Trigonal Sc3Cu7Zn2 from first principles

The starting structure is a calculated one from the Alexandria database (agm005616070).

r2SCAN: meta-GGA DFT (our DFT code), gave the structure
PBEsol: plane-wave DFT (our DFT code), relaxed for itself
MACE-MPA-0: machine-learned potential, relaxed for itself
HSE06: hybrid DFT (our DFT code), relaxed for itself

Computing times, on virtual CPUs of a shared AMD EPYC server
Method | k-points | One run
r2SCAN (our DFT code) | 8×8×8 | 70 s on 2 CPUs
r2SCAN (VASP) | 8×8×8 | not given
PBEsol (our DFT code) | 8×8×8 | 52 s on 4 CPUs
r2SCAN+D3(BJ) (our DFT code) | 8×8×8 | 58 s on 1 CPU
HSE06 (our DFT code) | 8×8×8 | 77 s on 16 CPUs
MACE-MPA-0 | n/a | under 1 s on 1 CPU
One run is the wall time to compute the 12-atom cell from scratch, at fixed geometry with those k-points, plus any analysis of its bands, orbitals and charges, which differs between methods.

HSE06 tends to make a metal's bands too wide and its moments too large, so a GGA is often nearer to measurement. The density of states is a broadened average over interpolated bands, and can be 20% or more from the value at the Fermi level itself. The k-mesh alone can make changes of about 3% in the density of states, so its trend here is hardly resolved.

Method | Formation energy (eV/atom) | Bulk modulus (GPa) | Density of states within 0.4 eV of E_F (states/eV per atom) | Shear modulus (GPa)
r2SCAN | −0.245 | n/a | 0.62 | n/a
PBEsol | −0.237 | 122 | 0.67 | 48
MACE-MPA-0 | −0.224 | 103 | n/a | 39
HSE06 | −0.203 | n/a | 0.52 | n/a

At 0 K, PBEsol finds no imaginary vibration at the zone centre.

The crystal is trigonal (R-3m). Its primitive cell in extended XYZ format, in Å:
12
Lattice="-4.9977 0 0 2.4988 -4.3281 0 2.4988 1.4427 8.0553" pbc="T T T"
Sc 0 0 0
Sc 0 0 3.418
Sc 0 -2.885 4.637
Cu 2.499 -1.443 4.028
Cu 1.239 -0.715 6.013
Cu -1.239 -2.17 2.042
Cu 2.499 -2.897 6.013
Cu -2.499 0.012 2.042
Cu -1.239 -0.715 6.013
Cu 1.239 -2.17 2.042
Zn 0 0 8.052
Zn 0 -2.885 0.004